Relaxed structures: Sr2CuO3

The amount of Y in Sr2CuO3 was varied, by putting it in place of one Sr atom in cells of 30 and 12 atoms. In each cell the atoms and the lattice relaxed.

Sr2CuO3 (Immm), relaxed in RPBE (SIESTA):
{"group": "Immm", "cell": {"a": 3.589, "b": 4.02, "c": 12.933}, "sites": [["Cu", "2d", 0, 0.5, 0], ["O", "2a", 0, 0, 0], ["O", "4j", 0, 0.5, 0.1551], ["Sr", "4j", 0, 0.5, 0.3533]]}

Y substituting for Sr in Sr2CuO3 (Immm), 10% Y, relaxed in PBEsol (Quantum ESPRESSO):
30
Lattice="6.8757 -3.8987 0 5.1589 1.9531 -6.2591 5.1589 1.9531 6.2591" pbc="T T T"
Sr 10.314 -1.941 -4.421
Sr 6.869 1.952 -4.416
O 8.46 -0.118 -4.289
O 6.877 -1.948 -2.163
O 10.324 -1.95 -1.953
O 10.302 1.94 -1.958
O 6.893 1.97 -1.958
Sr 12.036 0.005 -1.855
Sr 5.165 -0.015 -1.829
Sr 8.605 -0.002 -1.824
Cu 6.877 -1.948 -0.029
Cu 10.382 -1.943 0.01
O 3.439 0.002 0.047
O 6.898 -0.004 -0.002
O 17.173 0.014 -0.002
Cu 6.826 1.957 -0.008
Cu 10.369 1.952 -0.008
Cu 13.689 1.954 0.01
O 10.449 0.006 0.066
O 13.622 0.004 0.066
Sr 5.167 0.005 1.843
Sr 8.598 -0.001 1.838
Y 12.036 0.005 1.822
O 6.877 -1.948 1.96
O 10.452 -1.825 1.97
O 10.434 1.858 1.954
O 6.761 2.051 1.954
O 8.589 0.008 4.306
Sr 10.307 -1.941 4.435
Sr 6.872 1.971 4.43

Y substituting for Sr in Sr2CuO3 (Immm), 10% Y, relaxed in RPBE (SIESTA):
30
Lattice="7.0859 -3.9879 0 5.3173 1.9991 -6.5006 5.3173 1.9991 6.5006" pbc="T T T"
Sr 10.622 -1.983 -4.585
Sr 7.074 1.987 -4.583
O 8.714 -0.125 -4.458
O 7.087 -1.992 -2.336
O 10.636 -1.998 -2.029
O 7.109 2.015 -2.039
O 10.613 1.987 -2.039
Sr 5.327 -0.023 -1.903
Sr 8.859 -0.007 -1.906
Sr 12.404 0.007 -1.914
O 7.057 -3.967 0
Cu 7.087 -1.992 0.022
Cu 10.695 -1.986 0.01
O 7.118 -0.017 0
Cu 7.046 2.002 -0.013
Cu 10.676 2 -0.013
Cu 14.114 2 0.01
O 3.544 0.002 0.058
O 10.769 0.009 0.072
O 14.04 0.006 0.072
Sr 5.332 0.017 1.918
Sr 8.87 -0.002 1.915
Y 12.404 0.007 1.893
O 10.777 -1.86 2.043
O 10.748 1.902 2.029
O 6.975 2.1 2.029
O 7.087 -1.992 2.085
O 8.855 0.013 4.472
Sr 10.632 -1.978 4.595
Sr 7.079 2.026 4.598

Y substituting for Sr in Sr2CuO3 (Immm), 25% Y, relaxed in PBEsol (Quantum ESPRESSO):
12
Lattice="3.4214 3.8665 -0.0269 -3.3924 3.8405 0.0209 -1.7564 -1.9384 6.3777" pbc="T T T"
O -0.003 0.065 0.04
Cu -0.018 5.789 -0.001
Cu 0.076 1.941 0.058
O 0.227 3.813 0.184
Y 1.824 3.888 1.823
Sr -1.667 3.842 1.929
O -0.179 5.908 2.006
O -0.226 1.784 2.098
O -1.82 0.005 4.031
O -1.767 3.819 4.408
Sr -3.449 1.912 4.531
Sr -0.036 1.932 4.515

Y substituting for Sr in Sr2CuO3 (Immm), 25% Y, relaxed in RPBE (SIESTA):
12
Lattice="3.5421 3.9709 -0.0379 -3.516 3.9476 0.0282 -1.8339 -1.9935 6.6152" pbc="T T T"
O 0.018 0.071 0.019
Cu -0.001 5.951 -0.008
Cu 0.075 1.995 0.101
O 0.263 3.918 0.228
Y 1.914 3.987 1.894
Sr -1.724 3.945 2.007
O -0.24 6.11 2.084
O -0.273 1.797 2.187
O -1.92 0.009 4.123
O -1.841 3.911 4.565
Sr -3.592 1.966 4.679
Sr -0.05 1.984 4.678
